Computed properties of Pt3Te8 (R-3)

The starting structure is a calculated one from the Alexandria database (agm002190349).

How was it computed?
r2SCAN: meta-GGA DFT (our DFT code), gave the structure
HSE06: hybrid DFT (our DFT code), at the r2SCAN geometry
PBEsol: plane-wave DFT (our DFT code), relaxed for itself
MACE-MPA-0: machine-learned potential, relaxed for itself

Computing times, on virtual CPUs of a shared AMD EPYC server
Method | k-points | One run
r2SCAN (our DFT code) | 5×5×5 | 58 s on 1 CPU
r2SCAN (GPAW) | 5×5×5 | not given
PBEsol (our DFT code) | 5×5×5 | 42 s on 1 CPU
OFR2 (VASP) | 5×5×5 | not given
r2SCAN+SOC (our DFT code) | 5×5×5 | 97 s on 6 CPUs
HSE06 (our DFT code) | 5×5×5 | 80 s on 8 CPUs
HISS (our DFT code) | 5×5×5 | 69 s on 8 CPUs
MACE-MPA-0 | n/a | under 1 s on 1 CPU
One run is the wall time to compute the 11-atom cell from scratch, at fixed geometry with those k-points, plus any analysis of its bands, orbitals and charges, which differs between methods.

HSE06 tends to make a metal's bands too wide and its moments too large, so a GGA is often nearer to measurement. The density of states is a broadened average over interpolated bands, and can be 20% or more from the value at the Fermi level itself.

Where are the atoms?
Trigonal, R-3 (No. 148, hexagonal axes), with a = 9.473 Å, c = 11.077 Å
Te 6c (0, 0, 0.1449), 18f (0.0803, 0.4159, 0.2861)
Pt 9d (0, 1/2, 1/2)

What does the calculation predict?
Formation energy (eV/atom): r2SCAN gives −0.256, PBEsol gives −0.280, MACE-MPA-0 gives −0.291
Volume per atom (Å³): r2SCAN gives 26.09, PBEsol gives 24.53, MACE-MPA-0 gives 26.44
Bulk modulus (GPa): PBEsol gives 73, MACE-MPA-0 gives 44
Density of states within 0.4 eV of E_F (states/eV per atom): r2SCAN gives 0.46, HSE06 gives 0.37, PBEsol gives 0.48
Shear modulus (GPa): PBEsol gives 37, MACE-MPA-0 gives 24
Debye temperature from elasticity (K): PBEsol gives 220, MACE-MPA-0 gives 181
Highest phonon at Γ (cm⁻¹): PBEsol gives 166, MACE-MPA-0 gives 139

It has no band gap in r2SCAN, and the states at the Fermi level are mainly Te p and Pt d. It has none in HSE06 or HISS either.

What is known of its stability?
At 0 K, PBEsol finds no imaginary vibration at the zone centre.